Relaxed structures from a DFT study of As on Ti's site in TiO2 (P42/mnm)

They can include metastable forms and reference structures, such as a clean host or a free molecule. Learned potentials proposed many of the starting structures, and made any amorphous part.

A periodic cell (AsO52Ti25, charge +1), relaxed in r2SCAN:
78
Lattice="9.1927 0 -2.9531 0 4.5963 -8.8593 4.5963 9.1927 0" pbc="T T T"
O 8.331 5.457 -10.447
Ti 6.928 6.872 -10.352
O 10.096 8.304 -10.341
O 8.3 10.106 -10.336
Ti 11.506 11.513 -10.311
O 10.097 12.892 -10.341
Ti 4.595 4.614 -8.862
O 1.325 5.925 -8.86
O 6.021 5.977 -8.868
O 10.587 5.993 -8.862
O 3.169 7.76 -8.864
O 7.81 7.78 -8.87
Ti 4.574 9.165 -8.897
O 5.992 10.576 -8.861
O 10.608 10.604 -8.861
O 7.798 12.385 -8.86
O 12.405 12.394 -8.852
Ti 9.198 4.598 -8.789
Ti 9.182 9.198 -8.847
O 5.459 12.927 -7.494
O 5.501 3.691 -7.377
O 3.701 5.497 -7.388
O 8.303 5.495 -7.396
Ti 2.296 6.879 -7.375
Ti 6.884 6.903 -7.386
O 5.494 8.282 -7.38
O 10.096 8.3 -7.384
O 3.691 10.086 -7.386
O 8.295 10.098 -7.382
O 12.891 10.083 -7.364
Ti 6.876 11.508 -7.406
Ti 11.466 11.504 -7.365
Ti 4.591 9.213 -5.957
O 3.177 3.21 -5.924
O 7.819 3.185 -5.892
Ti 4.605 4.598 -5.902
Ti 9.2 4.579 -5.857
O 5.999 5.994 -5.904
O 10.605 6.008 -5.893
O 3.19 7.782 -5.918
O 7.794 7.795 -5.907
Ti 9.197 9.188 -5.908
O 5.974 10.606 -5.919
O 10.617 10.579 -5.888
Ti 2.332 2.285 -4.448
Ti 6.92 2.276 -4.406
O 0.904 3.706 -4.445
O 5.497 3.692 -4.429
O 10.1 3.705 -4.425
O 3.697 5.489 -4.429
O 8.301 5.507 -4.43
Ti 2.304 6.893 -4.431
Ti 6.912 6.888 -4.427
Ti 11.498 6.904 -4.437
O 5.49 8.295 -4.415
O 10.091 8.292 -4.423
O 8.293 10.097 -4.435
O 8.331 0.865 -4.317
O 1.389 1.395 -2.96
O 5.995 1.405 -2.952
Ti 4.611 4.589 -2.963
O 3.206 7.795 -2.951
Ti 4.599 9.187 -3.018
O 3.185 3.185 -2.95
O 7.8 3.212 -2.95
Ti 9.219 4.619 -2.914
O 5.982 6.008 -2.942
O 10.623 6.029 -2.948
O 7.772 7.812 -2.943
O 12.468 7.865 -2.949
Ti 9.194 9.173 -2.948
O 3.696 0.898 -1.471
Ti 2.284 2.274 -1.501
O 5.492 3.683 -1.475
O 3.696 5.486 -1.47
Ti 6.867 6.909 -1.46
O 5.464 8.329 -1.367
As 4.599 9.19 -0.003

A periodic cell (AsO52Ti25, charge -1), relaxed in r2SCAN:
78
Lattice="9.1927 0 -2.9531 0 4.5963 -8.8593 4.5963 9.1927 0" pbc="T T T"
Ti 6.903 6.881 -10.341
O 10.094 8.29 -10.326
O 8.288 10.084 -10.334
Ti 11.494 11.494 -10.343
O 10.086 12.886 -10.326
O 8.277 5.518 -10.249
Ti 4.595 4.606 -8.854
O 1.434 6.027 -8.856
O 5.98 6.004 -8.851
O 3.22 7.807 -8.858
O 7.788 7.802 -8.851
Ti 4.6 9.191 -8.858
Ti 9.185 9.198 -8.86
O 5.986 10.611 -8.858
O 10.576 10.585 -8.855
O 7.783 12.409 -8.86
O 12.379 12.39 -8.851
Ti 9.196 4.6 -8.846
O 10.595 6 -8.845
O 5.492 3.7 -7.388
O 3.697 5.499 -7.373
Ti 2.304 6.901 -7.375
Ti 6.902 6.895 -7.383
O 5.503 8.301 -7.392
O 10.092 8.292 -7.381
O 3.698 10.098 -7.387
O 8.289 10.094 -7.381
O 12.888 10.102 -7.415
Ti 6.889 11.502 -7.373
Ti 11.494 11.483 -7.396
O 0.923 3.682 -7.288
O 8.282 5.502 -7.347
O 3.22 3.192 -5.898
O 7.785 3.203 -5.914
Ti 4.602 4.592 -5.901
Ti 9.191 4.596 -5.906
O 5.994 5.993 -5.905
O 10.585 5.985 -5.912
O 3.207 7.802 -5.9
O 7.799 7.794 -5.906
Ti 4.6 9.194 -5.906
Ti 9.196 9.198 -5.91
O 6.008 10.586 -5.897
O 10.576 10.594 -5.913
O 5.511 8.287 -4.464
O 12.877 10.112 -4.519
Ti 2.302 2.301 -4.42
Ti 6.906 2.29 -4.44
O 0.906 3.687 -4.398
O 5.503 3.694 -4.43
O 10.095 3.689 -4.425
O 3.701 5.495 -4.429
O 8.29 5.486 -4.42
Ti 2.301 6.892 -4.424
Ti 6.894 6.896 -4.432
Ti 11.493 6.886 -4.429
O 10.095 8.289 -4.439
O 8.302 10.089 -4.423
O 1.414 1.4 -2.962
O 6.01 1.378 -2.953
O 3.216 3.203 -2.955
O 7.805 3.178 -2.955
Ti 9.194 4.592 -2.951
O 6.004 5.985 -2.961
O 10.57 5.978 -2.955
O 3.197 7.79 -2.966
O 7.815 7.782 -2.962
O 12.353 7.759 -2.957
Ti 4.601 9.186 -2.962
Ti 9.195 9.178 -2.956
Ti 4.611 4.593 -2.95
O 5.524 8.274 -1.568
O 3.704 0.902 -1.486
Ti 2.303 2.3 -1.476
O 5.504 3.703 -1.477
O 3.699 5.497 -1.485
Ti 6.889 6.9 -1.472
As 0.009 0.012 0

A periodic cell (AsO52Ti25, atomic moments summing to 0.9 μB), relaxed in r2SCAN:
78
Lattice="9.1927 0 -2.9531 0 4.5963 -8.8593 4.5963 9.1927 0" pbc="T T T"
O 8.333 5.459 -10.427
Ti 6.92 6.881 -10.352
O 10.1 8.294 -10.341
O 8.298 10.102 -10.332
Ti 11.519 11.511 -10.327
O 10.102 12.89 -10.344
Ti 4.597 4.606 -8.863
O 1.341 5.935 -8.86
O 6.02 5.975 -8.87
O 10.588 5.987 -8.855
O 3.187 7.766 -8.862
O 7.815 7.777 -8.872
Ti 4.581 9.16 -8.878
Ti 9.187 9.204 -8.859
O 5.992 10.578 -8.864
O 10.604 10.596 -8.863
O 7.803 12.39 -8.863
O 12.407 12.391 -8.852
Ti 9.204 4.593 -8.819
O 5.47 12.921 -7.476
O 5.504 3.69 -7.378
O 3.703 5.49 -7.387
O 8.294 5.491 -7.383
Ti 2.29 6.885 -7.374
Ti 6.898 6.892 -7.391
O 5.499 8.284 -7.386
O 10.102 8.294 -7.388
O 3.699 10.086 -7.392
O 8.297 10.094 -7.386
O 12.888 10.088 -7.385
Ti 6.875 11.496 -7.405
Ti 11.48 11.489 -7.379
O 3.187 3.206 -5.924
O 7.818 3.178 -5.896
Ti 4.608 4.594 -5.905
Ti 9.206 4.582 -5.894
O 6.003 5.994 -5.908
O 10.604 5.996 -5.901
O 3.198 7.786 -5.916
O 7.801 7.788 -5.909
Ti 4.601 9.198 -5.926
Ti 9.206 9.185 -5.917
O 5.985 10.606 -5.921
O 10.615 10.576 -5.896
Ti 2.33 2.293 -4.44
Ti 6.923 2.287 -4.413
O 0.916 3.694 -4.434
O 5.504 3.688 -4.43
O 10.099 3.699 -4.423
O 3.701 5.488 -4.433
O 8.304 5.498 -4.431
Ti 2.306 6.891 -4.432
Ti 6.907 6.891 -4.428
Ti 11.511 6.9 -4.44
O 5.509 8.292 -4.435
O 10.098 8.293 -4.429
O 8.299 10.092 -4.441
O 8.331 0.864 -4.343
O 1.395 1.393 -2.966
O 5.996 1.394 -2.954
O 3.196 3.189 -2.952
O 7.805 3.206 -2.953
Ti 4.61 4.587 -2.96
O 10.611 6.018 -2.956
O 3.213 7.797 -2.965
O 12.458 7.848 -2.955
Ti 4.6 9.192 -2.994
Ti 9.199 9.18 -2.953
Ti 9.214 4.623 -2.93
O 5.985 6.008 -2.944
O 7.779 7.808 -2.945
O 3.696 0.894 -1.472
Ti 2.278 2.276 -1.492
O 5.499 3.684 -1.483
O 3.701 5.489 -1.475
Ti 6.87 6.908 -1.461
O 5.469 8.324 -1.391
As 0.005 0.001 -0.002

A periodic cell (AsO128Ti63, charge +1), relaxed in r2SCAN:
192
Lattice="-9.1927 -9.1927 0 9.1927 -9.1927 0 0 -9.1927 11.8124" pbc="T T T"
O -1.4 -15.184 0.001
Ti 0.006 -13.783 0.001
O -3.198 -12.391 0
O 1.398 -12.389 0.001
O -5.99 -10.593 0.001
O -1.398 -10.591 0.001
O 3.196 -10.591 0.001
Ti -4.589 -9.188 0
Ti 0 -9.193 0.001
Ti 4.589 -9.198 0.001
O -7.86 -7.861 0.001
O -3.196 -7.795 0
O 1.398 -7.795 0
O 5.99 -7.793 0
O -6.02 -6.021 0.001
O -1.398 -5.997 0
O 3.198 -5.995 0.001
Ti -4.597 -4.597 0.001
Ti -0.006 -4.603 0
Ti 4.597 -4.597 0.001
O -3.173 -3.173 0
O 1.4 -3.202 0
O -1.333 -1.332 0
As 0 -0.001 0
O -0.863 -17.524 1.372
O -8.331 -10.055 1.372
Ti -2.292 -16.094 1.464
Ti 2.292 -16.096 1.49
O -3.693 -14.692 1.475
O 0.9 -14.692 1.473
O -5.5 -12.886 1.476
O -0.9 -12.89 1.48
O 3.699 -12.892 1.473
Ti -6.898 -11.487 1.462
Ti -2.298 -11.492 1.475
Ti 2.298 -11.491 1.48
Ti 6.904 -11.483 1.492
O -3.697 -10.093 1.48
O 0.901 -10.094 1.477
O 5.499 -10.093 1.473
O -5.499 -8.293 1.473
O -0.9 -8.292 1.477
O 3.696 -8.294 1.48
Ti -2.298 -6.895 1.48
Ti 2.298 -6.894 1.474
O -3.698 -5.494 1.472
O 0.9 -5.497 1.479
O -0.9 -3.695 1.473
O -3.175 -17.003 2.94
O -1.383 -15.211 2.94
O 3.192 -15.194 2.943
Ti -4.594 -13.79 2.941
Ti 4.597 -13.789 2.95
O -7.811 -12.368 2.94
O 6.001 -12.385 2.942
O -6.018 -10.575 2.939
Ti 0.001 -9.193 2.939
Ti 0.003 -18.388 3.005
O 1.391 -16.996 2.952
Ti 0.004 -13.79 2.951
O -3.199 -12.391 2.953
O 1.4 -12.391 2.956
O -1.397 -10.59 2.956
O 3.199 -10.594 2.956
O 7.801 -10.585 2.952
Ti -4.596 -9.191 2.952
Ti 4.596 -9.196 2.952
O -3.198 -7.793 2.955
O 1.397 -7.795 2.955
O -1.4 -5.995 2.956
O 3.2 -5.994 2.953
Ti -0.002 -4.596 2.952
O 0.897 -19.284 4.409
O -0.898 -17.489 4.407
O 3.697 -17.483 4.431
Ti -2.312 -16.074 4.423
Ti 2.3 -16.086 4.438
O -3.695 -14.69 4.426
O 0.904 -14.689 4.43
O 5.495 -14.688 4.429
O -5.497 -12.888 4.425
O -0.904 -12.895 4.428
O 3.698 -12.891 4.429
O 8.289 -12.89 4.431
Ti -6.881 -11.506 4.423
Ti -2.297 -11.491 4.424
Ti 2.301 -11.494 4.434
Ti 6.892 -11.495 4.439
O -3.701 -10.096 4.428
O 0.898 -10.09 4.434
O 5.496 -10.097 4.43
O -0.897 -8.295 4.434
O 3.701 -8.29 4.428
Ti -2.3 -6.893 4.434
Ti 2.299 -6.893 4.422
O 0.903 -5.492 4.428
O 1.395 -21.578 5.901
O -1.398 -19.783 5.906
O 3.192 -19.781 5.902
Ti -0.003 -18.386 5.929
O -3.193 -16.99 5.901
O 1.395 -16.99 5.905
O -5.994 -15.186 5.907
O -1.395 -15.194 5.902
O 3.199 -15.187 5.906
Ti -4.596 -13.788 5.909
Ti 0 -13.789 5.907
Ti 4.596 -13.79 5.905
O -3.199 -12.391 5.908
O 1.395 -12.385 5.912
O 5.994 -12.393 5.906
O -1.396 -10.589 5.908
O 3.193 -10.589 5.913
Ti -4.596 -9.193 5.907
Ti 0.002 -9.192 5.884
Ti 4.596 -9.193 5.907
O -3.192 -7.797 5.912
O 1.397 -7.796 5.908
O -1.395 -6.001 5.913
Ti 0 -4.597 5.907
O -0.903 -22.087 7.386
Ti -2.299 -20.685 7.391
Ti 2.3 -20.685 7.38
O -3.701 -19.289 7.386
O 0.896 -19.283 7.379
O -5.496 -17.482 7.383
O -0.898 -17.489 7.379
O 3.701 -17.483 7.386
Ti -6.892 -16.084 7.374
Ti -2.301 -16.085 7.379
Ti 2.298 -16.088 7.389
Ti 6.881 -16.074 7.391
O -8.289 -14.688 7.383
O -3.698 -14.688 7.385
O 0.904 -14.684 7.386
O 5.497 -14.691 7.388
O -5.495 -12.891 7.385
O -0.904 -12.89 7.383
O 3.695 -12.889 7.388
Ti -2.3 -11.492 7.375
Ti 2.312 -11.505 7.391
O -3.697 -10.096 7.383
O 0.898 -10.089 7.406
O -0.896 -8.296 7.405
Ti -0.002 -9.193 8.81
Ti 0.002 -22.983 8.862
O -3.2 -21.585 8.861
O 1.4 -21.584 8.858
O -1.397 -19.784 8.858
O 3.198 -19.785 8.858
Ti -4.597 -18.383 8.861
Ti -0.001 -18.386 8.875
Ti 4.596 -18.387 8.862
O -7.802 -16.994 8.861
O -3.198 -16.985 8.858
O 1.397 -16.989 8.857
O 6.018 -17.004 8.874
O -6.001 -15.194 8.872
O -1.4 -15.188 8.858
O 3.199 -15.187 8.86
O 7.811 -15.21 8.874
Ti -4.597 -13.79 8.864
Ti -0.004 -13.79 8.862
Ti 4.595 -13.79 8.873
O -3.192 -12.384 8.871
O 1.383 -12.368 8.874
O -1.391 -10.584 8.861
O 3.175 -10.575 8.873
O 0.9 -23.884 10.34
O -0.9 -22.082 10.334
O 3.698 -22.085 10.341
Ti -2.298 -20.685 10.339
Ti 2.298 -20.684 10.334
O -3.696 -19.285 10.334
O 0.9 -19.287 10.336
O 5.498 -19.286 10.34
O -5.499 -17.485 10.34
O -0.901 -17.485 10.337
O 3.696 -17.486 10.334
Ti -6.905 -16.097 10.322
Ti -2.299 -16.088 10.334
Ti 2.298 -16.087 10.338
O -3.699 -14.687 10.341
O 0.9 -14.689 10.334
O 5.499 -14.693 10.338
O -0.9 -12.887 10.34
O 3.693 -12.886 10.338
Ti -2.292 -11.483 10.323
Ti 2.293 -11.487 10.349
O 8.33 -17.523 10.441
Ti 6.899 -16.092 10.351
O 0.863 -10.056 10.441

A periodic cell (AsO128Ti63, charge -1), relaxed in r2SCAN:
192
Lattice="-9.1927 -9.1927 0 9.1927 -9.1927 0 0 -9.1927 11.8124" pbc="T T T"
As 0.008 -18.375 0
O -1.386 -15.202 0.001
Ti 0.001 -13.793 0
O -3.199 -12.391 0
O 1.398 -12.394 0
O -6.01 -10.577 -0.001
O -1.399 -10.591 0
O 3.201 -10.592 0
Ti -4.602 -9.191 0
Ti -0.001 -9.193 0
Ti 4.601 -9.194 0
O -7.767 -7.765 0
O -3.202 -7.794 0
O 1.398 -7.794 -0.001
O 6.01 -7.809 0.001
O -5.985 -5.985 0
O -1.4 -5.991 0
O 3.198 -5.995 0
Ti -4.598 -4.597 0
Ti -0.002 -4.592 0
Ti 4.596 -4.597 0
O -3.211 -3.211 -0.001
O -1.435 -1.433 -0.001
Ti -2.289 -16.099 1.479
Ti 2.299 -16.085 1.477
O -3.695 -14.69 1.475
O 0.9 -14.688 1.481
O -5.498 -12.888 1.475
O -0.903 -12.892 1.473
O 3.694 -12.888 1.479
Ti -6.906 -11.479 1.482
Ti -2.3 -11.492 1.477
Ti 2.3 -11.493 1.478
Ti 6.896 -11.488 1.471
O -3.7 -10.094 1.473
O 0.901 -10.094 1.473
O 5.493 -10.094 1.48
O -5.496 -8.293 1.48
O -0.901 -8.292 1.473
O 3.699 -8.291 1.473
Ti -2.301 -6.892 1.475
Ti 2.299 -6.894 1.477
O -3.696 -5.498 1.479
O 0.901 -5.493 1.472
O -0.901 -3.698 1.48
O -0.914 -17.468 1.556
O -8.275 -10.107 1.563
Ti -4.596 -13.789 2.946
O -1.399 -10.592 2.949
O 1.398 -7.794 2.949
Ti -0.001 -18.385 2.963
O -3.208 -16.983 2.96
O 1.402 -16.981 2.967
O -1.403 -15.177 2.961
O 3.203 -15.183 2.961
Ti -0.005 -13.792 2.954
Ti 4.597 -13.787 2.954
O -7.789 -12.401 2.962
O -3.199 -12.391 2.951
O 1.396 -12.391 2.951
O 5.988 -12.397 2.96
O -5.984 -10.597 2.962
O 3.198 -10.59 2.951
O 7.787 -10.595 2.965
Ti -4.6 -9.196 2.953
Ti 0 -9.193 2.951
Ti 4.599 -9.19 2.952
O -3.2 -7.796 2.95
O -1.398 -5.994 2.95
O 3.198 -5.994 2.95
Ti 0.002 -4.593 2.953
O 3.696 -17.488 4.431
Ti -2.297 -16.088 4.432
Ti 2.298 -16.087 4.426
O -3.698 -14.688 4.429
O 0.897 -14.689 4.43
O 5.496 -14.69 4.431
O -5.496 -12.89 4.429
O -0.898 -12.886 4.431
O 3.695 -12.889 4.432
O 8.294 -12.889 4.43
Ti -6.896 -11.49 4.435
Ti -2.298 -11.491 4.432
Ti 2.298 -11.492 4.426
Ti 6.893 -11.492 4.421
O -3.694 -10.091 4.43
O 0.9 -10.093 4.42
O 5.495 -10.091 4.43
O -0.9 -8.293 4.42
O 3.693 -8.295 4.43
Ti -2.299 -6.894 4.425
Ti 2.298 -6.894 4.431
O 0.897 -5.499 4.43
O 0.907 -19.294 4.461
O -0.909 -17.478 4.462
O -1.402 -19.788 5.91
Ti -0.002 -18.386 5.903
O -3.204 -16.983 5.91
O 1.4 -16.986 5.911
O 5.989 -16.984 5.9
O -5.995 -15.187 5.901
O -1.403 -15.182 5.911
O 3.198 -15.187 5.911
O 7.791 -15.182 5.9
Ti -4.597 -13.789 5.9
Ti 0 -13.789 5.906
Ti 4.596 -13.789 5.912
O -7.792 -12.396 5.911
O -3.199 -12.391 5.902
O 1.402 -12.396 5.901
O 5.994 -12.391 5.91
O -5.99 -10.595 5.912
O -1.401 -10.593 5.902
O 3.203 -10.595 5.902
Ti -4.597 -9.193 5.906
Ti 0 -9.193 5.91
Ti 4.596 -9.193 5.906
O 1.401 -7.791 5.901
Ti -0.001 -4.596 5.906
O 0.909 -10.1 7.35
O -0.898 -22.079 7.382
Ti -2.299 -20.684 7.381
Ti 2.298 -20.684 7.388
O -3.694 -19.283 7.382
O 0.899 -19.286 7.393
O -5.496 -17.488 7.382
O -0.901 -17.485 7.392
O 3.694 -17.488 7.382
Ti -6.895 -16.087 7.388
Ti -2.3 -16.087 7.386
Ti 2.298 -16.088 7.381
Ti 6.895 -16.09 7.376
O -8.295 -14.688 7.382
O -3.697 -14.69 7.38
O 0.897 -14.692 7.382
O 5.495 -14.689 7.383
O -5.498 -12.889 7.38
O -0.898 -12.889 7.382
O 3.697 -12.891 7.383
Ti -2.3 -11.492 7.389
Ti 2.297 -11.49 7.38
O -3.697 -10.091 7.382
O -0.907 -8.284 7.351
O -7.789 -16.982 8.846
O -1.403 -10.596 8.846
Ti 0 -9.196 8.849
Ti -0.003 -22.984 8.859
O -3.199 -21.584 8.861
O 1.396 -21.584 8.862
O -1.399 -19.784 8.863
O 3.199 -19.783 8.862
Ti -4.6 -18.39 8.859
Ti -0.001 -18.386 8.861
Ti 4.6 -18.383 8.859
O -3.2 -16.988 8.861
O 1.398 -16.987 8.863
O 5.986 -16.983 8.851
O -5.99 -15.183 8.852
O -1.397 -15.187 8.861
O 3.198 -15.188 8.861
O 7.789 -15.178 8.85
Ti -4.596 -13.788 8.857
Ti 0.003 -13.787 8.859
Ti 4.596 -13.789 8.866
O -3.205 -12.396 8.85
O 1.403 -12.402 8.851
O 3.21 -10.597 8.85
O 0.9 -23.88 10.332
O -0.902 -22.085 10.339
O 3.694 -22.081 10.333
Ti -2.3 -20.685 10.335
Ti 2.301 -20.686 10.337
O -3.7 -19.287 10.34
O 0.9 -19.287 10.339
O 5.494 -19.287 10.332
O -5.496 -17.484 10.332
O -0.902 -17.485 10.339
O 3.699 -17.484 10.339
O 8.282 -17.468 10.256
Ti -6.895 -16.087 10.335
Ti -2.302 -16.085 10.335
Ti 2.299 -16.087 10.335
Ti 6.906 -16.097 10.331
O -3.696 -14.691 10.333
O 0.902 -14.686 10.339
O 5.497 -14.691 10.337
O -0.901 -12.891 10.331
O 3.695 -12.888 10.337
Ti -2.298 -11.493 10.34
Ti 2.288 -11.482 10.333
O 0.92 -10.106 10.25
O 1.384 -12.374 11.811

A periodic cell (AsO128Ti63, atomic moments summing to 0.9 μB), relaxed in r2SCAN:
192
Lattice="-9.1927 -9.1927 0 9.1927 -9.1927 0 0 -9.1927 11.8124" pbc="T T T"
O -1.4 -15.181 0
O 3.183 -15.201 0.003
Ti 0.003 -13.784 0
Ti 4.595 -13.789 0.001
O -3.199 -12.389 0
O 1.398 -12.389 0
O -5.988 -10.591 0.001
O -1.399 -10.59 0.001
O 3.196 -10.591 0.001
O 7.848 -10.534 0.001
Ti -4.596 -9.19 0.001
Ti -0.001 -9.192 0.001
Ti 4.593 -9.194 0
As 9.192 -9.191 0
O -7.851 -7.85 0.001
O -3.198 -7.794 0
O 1.397 -7.794 0
O 5.986 -7.793 0
O -1.4 -5.996 0.001
O 3.197 -5.995 0.001
Ti -0.005 -4.601 0.001
Ti 4.595 -4.595 0
O 1.397 -3.204 0.001
O -0.871 -17.517 1.393
O -8.325 -10.061 1.394
Ti -2.292 -16.095 1.465
Ti 2.288 -16.096 1.48
O -3.694 -14.691 1.475
O 0.899 -14.691 1.475
O -5.501 -12.885 1.476
O -0.901 -12.889 1.479
O 3.696 -12.89 1.475
Ti -6.904 -11.483 1.464
Ti -2.299 -11.49 1.477
Ti 2.298 -11.491 1.479
Ti 6.906 -11.478 1.479
O -3.697 -10.091 1.48
O 0.899 -10.092 1.477
O 5.497 -10.091 1.475
O -5.5 -8.293 1.475
O -0.901 -8.292 1.478
O 3.695 -8.293 1.48
Ti -2.301 -6.895 1.479
Ti 2.298 -6.894 1.477
O -3.698 -5.495 1.475
O 0.899 -5.496 1.48
O -0.9 -3.694 1.475
O -3.18 -17 2.943
O -1.386 -15.206 2.942
O 3.194 -15.191 2.946
Ti -4.596 -13.789 2.945
O -7.809 -12.37 2.943
O 5.996 -12.388 2.947
O -6.015 -10.576 2.944
Ti 0 -18.384 2.982
O 1.387 -16.995 2.96
Ti 0.002 -13.791 2.952
Ti 4.596 -13.788 2.952
O -3.199 -12.39 2.953
O 1.398 -12.391 2.955
O -1.398 -10.591 2.954
O 3.198 -10.592 2.955
O 7.8 -10.582 2.961
Ti -4.601 -9.191 2.952
Ti 0 -9.193 2.952
Ti 4.598 -9.195 2.952
O -3.201 -7.792 2.955
O 1.398 -7.795 2.954
O -1.401 -5.992 2.954
O 3.198 -5.994 2.953
Ti -0.004 -4.593 2.952
O 0.901 -19.289 4.425
O -0.907 -17.484 4.428
O 3.695 -17.483 4.432
Ti -2.303 -16.083 4.426
Ti 2.3 -16.084 4.428
O -3.696 -14.689 4.426
O 0.901 -14.688 4.432
O 5.495 -14.687 4.431
O -5.498 -12.887 4.425
O -0.904 -12.893 4.428
O 3.696 -12.89 4.432
O 8.288 -12.891 4.432
Ti -6.89 -11.495 4.427
Ti -2.298 -11.489 4.43
Ti 2.298 -11.491 4.432
Ti 6.889 -11.495 4.427
O -3.701 -10.094 4.428
O 0.899 -10.092 4.432
O 5.494 -10.095 4.432
O -0.901 -8.293 4.43
O 3.699 -8.29 4.428
Ti -2.299 -6.893 4.431
Ti 2.297 -6.895 4.43
O 0.901 -5.492 4.427
O -1.399 -19.784 5.906
Ti -0.002 -18.386 5.911
Ti 4.595 -18.385 5.907
O -3.197 -16.987 5.903
O 1.398 -16.988 5.906
O 5.994 -16.987 5.908
O -5.995 -15.186 5.906
O -1.399 -15.188 5.904
O 3.197 -15.187 5.907
O 7.793 -15.188 5.91
Ti -4.597 -13.788 5.905
Ti -0.001 -13.789 5.907
Ti 4.595 -13.79 5.908
O -7.796 -12.389 5.904
O -3.199 -12.391 5.906
O 1.397 -12.389 5.909
O 5.992 -12.391 5.908
O -5.996 -10.591 5.905
O -1.399 -10.589 5.907
O 3.196 -10.59 5.91
Ti 0 -9.191 5.903
Ti 4.595 -9.192 5.907
O 1.397 -7.792 5.907
Ti -0.001 -4.596 5.907
O -0.903 -22.085 7.386
Ti -2.299 -20.682 7.383
Ti 2.297 -20.684 7.382
O -3.701 -19.287 7.386
O 0.899 -19.285 7.383
O -5.496 -17.482 7.382
O -0.901 -17.485 7.382
O 3.699 -17.483 7.386
Ti -6.892 -16.083 7.385
Ti -2.3 -16.086 7.382
Ti 2.296 -16.088 7.384
Ti 6.888 -16.083 7.387
O -8.291 -14.687 7.382
O -3.698 -14.688 7.382
O 0.902 -14.684 7.386
O 5.496 -14.69 7.389
O -5.497 -12.89 7.383
O -0.903 -12.89 7.382
O 3.694 -12.888 7.388
Ti -2.301 -11.493 7.386
Ti 2.301 -11.494 7.387
O -3.697 -10.094 7.382
O 0.904 -10.092 7.386
O -0.903 -8.288 7.388
Ti -0.003 -9.193 8.832
Ti 0.001 -22.984 8.861
O -3.2 -21.583 8.86
O 1.399 -21.585 8.859
O -1.4 -19.782 8.859
O 3.199 -19.785 8.859
Ti -4.601 -18.383 8.862
Ti -0.002 -18.385 8.862
Ti 4.599 -18.387 8.862
O -7.803 -16.995 8.852
O -3.2 -16.985 8.858
O 1.396 -16.987 8.859
O 6.012 -17.001 8.869
O -5.998 -15.189 8.867
O -1.4 -15.186 8.859
O 3.197 -15.187 8.86
O 7.807 -15.206 8.87
Ti -4.598 -13.789 8.862
Ti -0.003 -13.786 8.862
Ti 4.594 -13.788 8.869
O -3.196 -12.386 8.867
O 1.384 -12.371 8.87
O -1.389 -10.583 8.853
O 3.178 -10.578 8.869
O 0.899 -23.884 10.339
O -0.9 -22.081 10.334
O 3.696 -22.082 10.339
Ti -2.299 -20.683 10.336
Ti 2.299 -20.682 10.335
O -3.697 -19.284 10.334
O 0.899 -19.285 10.336
O 5.498 -19.284 10.338
O -5.5 -17.486 10.339
O -0.901 -17.485 10.337
O 3.695 -17.486 10.334
Ti -6.908 -16.098 10.333
Ti -2.3 -16.087 10.335
Ti 2.297 -16.087 10.336
Ti 6.902 -16.093 10.349
O -3.698 -14.688 10.338
O 0.899 -14.688 10.334
O 5.499 -14.692 10.338
O -0.901 -12.886 10.339
O 3.692 -12.886 10.338
Ti -2.289 -11.481 10.335
Ti 2.287 -11.48 10.349
O 8.322 -17.515 10.419
O 0.87 -10.061 10.419
O -3.186 -12.377 11.811

A periodic cell (AsO52Ti25, charge +1), relaxed in HSE06:
78
Lattice="9.1927 0 -2.9531 0 4.5963 -8.8593 4.5963 9.1927 0" pbc="T T T"
O 8.333 5.458 -10.44
Ti 6.923 6.879 -10.352
O 10.09 8.309 -10.341
O 8.312 10.098 -10.336
Ti 11.509 11.517 -10.308
O 10.091 12.901 -10.34
Ti 4.595 4.616 -8.862
O 1.335 5.934 -8.858
O 6.024 5.987 -8.867
O 10.591 5.997 -8.859
O 3.161 7.752 -8.864
O 7.803 7.777 -8.87
Ti 4.573 9.166 -8.901
O 6.005 10.582 -8.863
O 10.616 10.613 -8.86
O 7.796 12.374 -8.861
O 12.398 12.39 -8.851
Ti 9.197 4.597 -8.781
Ti 9.183 9.197 -8.845
O 5.459 12.93 -7.488
O 5.496 3.698 -7.374
O 3.708 5.489 -7.388
O 8.308 5.488 -7.397
Ti 2.296 6.879 -7.369
Ti 6.881 6.905 -7.386
O 5.486 8.288 -7.383
O 10.09 8.305 -7.383
O 3.702 10.079 -7.384
O 8.305 10.09 -7.384
O 12.899 10.076 -7.366
Ti 6.88 11.504 -7.409
Ti 11.464 11.506 -7.362
Ti 4.596 9.213 -5.959
O 3.172 3.201 -5.922
O 7.81 3.18 -5.89
Ti 4.604 4.6 -5.901
Ti 9.195 4.578 -5.856
O 6.006 6.001 -5.905
O 10.61 6.013 -5.893
O 3.184 7.777 -5.917
O 7.787 7.788 -5.906
Ti 9.195 9.187 -5.909
O 5.983 10.609 -5.921
O 10.621 10.587 -5.889
Ti 2.333 2.282 -4.451
Ti 6.917 2.28 -4.403
O 0.896 3.713 -4.445
O 5.487 3.7 -4.428
O 10.09 3.71 -4.427
O 3.703 5.485 -4.428
O 8.308 5.5 -4.428
Ti 2.304 6.894 -4.43
Ti 6.913 6.885 -4.427
Ti 11.498 6.905 -4.443
O 5.485 8.301 -4.414
O 10.084 8.3 -4.424
O 8.298 10.091 -4.437
O 8.333 0.861 -4.324
O 1.395 1.399 -2.96
O 5.998 1.415 -2.951
O 3.177 3.176 -2.951
Ti 4.611 4.59 -2.966
O 3.202 7.792 -2.953
O 12.458 7.856 -2.951
Ti 4.6 9.188 -3.029
O 7.789 3.207 -2.949
Ti 9.22 4.618 -2.91
O 5.99 6.011 -2.942
O 10.633 6.037 -2.948
O 7.769 7.802 -2.944
Ti 9.195 9.171 -2.948
O 3.702 0.889 -1.471
Ti 2.282 2.272 -1.504
O 5.481 3.691 -1.475
O 3.703 5.48 -1.471
Ti 6.872 6.903 -1.459
O 5.46 8.33 -1.373
As 4.598 9.191 -0.001
